Cubic Ta12SnAu3 from first principles

This crystal was derived from Ta3Sn (Pm-3n) by replacing 75% of the Sn by Au in an ordered pattern.

The geometry is from r2SCAN (500 eV cutoff) under symmetry constraints. Values from the hybrid HSE06 and PBEsol follow a separate relaxation.

Computing times, on virtual CPUs of a shared AMD EPYC server
Method | k-points | One run
r2SCAN | 6×6×6 | 98 s on 1 CPU
PBEsol | 6×6×6 | 47 s on 1 CPU
r2SCAN+SOC | 6×6×6 | 5.2 min on 12 CPUs
HSE06 | 6×6×6 | 49 s on 16 CPUs
One run is the wall time to compute the 16-atom cell from scratch, at fixed geometry with those k-points, plus any analysis of its bands, orbitals and charges, which differs between methods.

HSE06 tends to make a metal's bands too wide and its moments too large, so a GGA is often nearer to measurement. The density of states is a broadened average over interpolated bands, and can be 20% or more from the value at the Fermi level itself.

The crystal is cubic (Fm-3). Its primitive cell in POSCAR format:
Ta12SnAu3
1.0
5.2328 0 5.2328
0 5.2328 5.2328
-5.2328 0 5.2328
Au Sn Ta
3 1 12
Direct
0 0 0
0.5 0 0.5
0.25 0.5 0.75
0.75 0.5 0.25
0.3808 0.9866 0.1326
0.8674 0.0134 0.6192
0.6326 0.9866 0.8808
0.1192 0.0134 0.3674
0.8674 0.7519 0.3674
0.3808 0.7519 0.8808
0.1192 0.2481 0.6192
0.6326 0.2481 0.1326
0.1192 0.5 0.1326
0.6326 0.5 0.6192
0.8674 0.5 0.8808
0.3808 0.5 0.3674

Property | r2SCAN | HSE06 | PBEsol
Formation energy (eV/atom) | −0.061 | −0.080 | −0.072
Volume per atom (Å³) | 17.91 | 17.96 | 17.59
Bulk modulus (GPa) | n/a | n/a | 208
Density of states within 0.4 eV of E_F (states/eV per atom) | 0.85 | 0.57 | 0.95
Shear modulus (GPa) | n/a | n/a | 90
Debye temperature from elasticity (K) | n/a | n/a | 294

It has no band gap in r2SCAN, and the states at the Fermi level are mainly Ta d. It has none in HSE06 either. The machine-learned potential PET-MAD-S 1.6 disagrees on the shear modulus, giving 60 GPa.

At 0 K, PBEsol finds no imaginary vibration at the zone centre.